Relaxed structures: ZrPtSSe3

In ZrPtSSe3, every Zr atom was replaced by Sn or Hf. Each began in the structure of ZrPtSSe3, and the atoms and the lattice relaxed within its symmetry.

ZrPtSSe3 (Pm), relaxed in HSE06+D3 (VASP):
{"group": "Pm", "cell": {"a": 6.043, "b": 3.687, "c": 6.078, "beta": 90.42}, "sites": [["Pt", "1b", 0.0086, 0.5, 0.5237], ["S", "1a", 0.2491, 0, 0.6441], ["Se", "1a", 0.7853, 0, 0.3601], ["Se", "1b", 0.2417, 0.5, 0.1832], ["Se", "1b", 0.7156, 0.5, 0.8334], ["Zr", "1a", 0.9996, 0, 0.9555]]}

ZrPtSSe3 (Pm), relaxed in rVV10 (our DFT code):
{"group": "Pm", "cell": {"a": 5.941, "b": 3.766, "c": 6.198, "beta": 90.85}, "sites": [["Pt", "1b", 0.0082, 0.5, 0.5252], ["S", "1a", 0.2604, 0, 0.6479], ["Se", "1a", 0.7756, 0, 0.3548], ["Se", "1b", 0.2523, 0.5, 0.181], ["Se", "1b", 0.7032, 0.5, 0.8387], ["Zr", "1a", 0.0002, 0, 0.9525]]}

ZrPtSSe3 (Pm), relaxed in BEEF-vdW (VASP):
{"group": "Pm", "cell": {"a": 6.183, "b": 3.743, "c": 6.454, "beta": 91.09}, "sites": [["Pt", "1b", 0.4747, 0.5, 0.0088], ["S", "1a", 0.3589, 0, 0.2397], ["Se", "1a", 0.6363, 0, 0.7965], ["Se", "1b", 0.1557, 0.5, 0.7277], ["Se", "1b", 0.8263, 0.5, 0.2281], ["Zr", "1a", 0.048, 0, 0.9991]]}

ZrPtSSe3 (Pm), relaxed in LDA (SIESTA):
{"group": "Pm", "cell": {"a": 5.637, "b": 3.663, "c": 5.969, "beta": 91.13}, "sites": [["Pt", "1b", 0.0128, 0.5, 0.5323], ["S", "1a", 0.2732, 0, 0.6444], ["Se", "1a", 0.7707, 0, 0.3544], ["Se", "1b", 0.2634, 0.5, 0.1773], ["Se", "1b", 0.683, 0.5, 0.8439], ["Zr", "1a", 0.9969, 0, 0.9476]]}

SnPtSSe3 (Pm), relaxed in HSE06+D3 (VASP):
{"group": "Pm", "cell": {"a": 5.771, "b": 3.714, "c": 6.403, "beta": 91.7}, "sites": [["Pt", "1b", 0.0034, 0.5, 0.4974], ["S", "1a", 0.2172, 0, 0.3577], ["Se", "1a", 0.7687, 0, 0.6408], ["Se", "1b", 0.2646, 0.5, 0.8198], ["Se", "1b", 0.7401, 0.5, 0.1794], ["Sn", "1a", 0.0059, 0, 0.0049]]}

SnPtSSe3 (Pm), relaxed in rVV10 (our DFT code):
{"group": "Pm", "cell": {"a": 5.556, "b": 3.829, "c": 6.619, "beta": 91.55}, "sites": [["Pt", "1b", 0.004, 0.5, 0.4973], ["S", "1a", 0.2307, 0, 0.3574], ["Se", "1a", 0.7548, 0, 0.6406], ["Se", "1b", 0.2828, 0.5, 0.8186], ["Se", "1b", 0.7225, 0.5, 0.1807], ["Sn", "1a", 0.0052, 0, 0.0055]]}

SnPtSSe3 (Pm), relaxed in BEEF-vdW (VASP):
{"group": "Pm", "cell": {"a": 6.211, "b": 3.79, "c": 6.542, "beta": 92.35}, "sites": [["Pt", "1b", 0.0027, 0.5, 0.4974], ["S", "1a", 0.2061, 0, 0.3611], ["Se", "1a", 0.7797, 0, 0.6379], ["Se", "1b", 0.2524, 0.5, 0.8218], ["Se", "1b", 0.7528, 0.5, 0.1766], ["Sn", "1a", 0.0063, 0, 0.0052]]}

SnPtSSe3 (Pm), relaxed in LDA (SIESTA) (doubtful: it relaxed to a cell whose proportions differ from the given one's by over 8%):
{"group": "Pm", "cell": {"a": 5.216, "b": 3.745, "c": 6.477, "beta": 91.13}, "sites": [["Pt", "1b", 0.0071, 0.5, 0.4957], ["S", "1a", 0.2391, 0, 0.3582], ["Se", "1a", 0.7454, 0, 0.6408], ["Se", "1b", 0.2954, 0.5, 0.8163], ["Se", "1b", 0.709, 0.5, 0.1837], ["Sn", "1a", 0.0041, 0, 0.0053]]}

HfPtSSe3 (Pm), relaxed in HSE06+D3 (VASP):
{"group": "Pm", "cell": {"a": 6.056, "b": 3.67, "c": 6.071, "beta": 90.26}, "sites": [["Hf", "1a", 0.0003, 0, 0.9592], ["Pt", "1b", 0.008, 0.5, 0.5214], ["S", "1a", 0.2457, 0, 0.6468], ["Se", "1a", 0.7849, 0, 0.3577], ["Se", "1b", 0.2407, 0.5, 0.1801], ["Se", "1b", 0.7204, 0.5, 0.8349]]}

HfPtSSe3 (Pm), relaxed in rVV10 (our DFT code):
{"group": "Pm", "cell": {"a": 5.946, "b": 3.754, "c": 6.203, "beta": 90.65}, "sites": [["Hf", "1a", 0.0012, 0, 0.9566], ["Pt", "1b", 0.0075, 0.5, 0.5225], ["S", "1a", 0.2567, 0, 0.6502], ["Se", "1a", 0.775, 0, 0.3529], ["Se", "1b", 0.2515, 0.5, 0.1786], ["Se", "1b", 0.7081, 0.5, 0.8392]]}

HfPtSSe3 (Pm), relaxed in BEEF-vdW (VASP):
{"group": "Pm", "cell": {"a": 6.178, "b": 3.728, "c": 6.472, "beta": 90.96}, "sites": [["Hf", "1a", 0.0436, 0, 0.0001], ["Pt", "1b", 0.4775, 0.5, 0.008], ["S", "1a", 0.355, 0, 0.2357], ["Se", "1a", 0.6398, 0, 0.796], ["Se", "1b", 0.1561, 0.5, 0.7328], ["Se", "1b", 0.8279, 0.5, 0.2274]]}

HfPtSSe3 (Pm), relaxed in LDA (SIESTA):
{"group": "Pm", "cell": {"a": 5.655, "b": 3.642, "c": 5.945, "beta": 90.94}, "sites": [["Hf", "1a", 0.9972, 0, 0.949], ["Pt", "1b", 0.0124, 0.5, 0.5315], ["S", "1a", 0.2716, 0, 0.6477], ["Se", "1a", 0.7714, 0, 0.3519], ["Se", "1b", 0.2595, 0.5, 0.174], ["Se", "1b", 0.6879, 0.5, 0.8459]]}
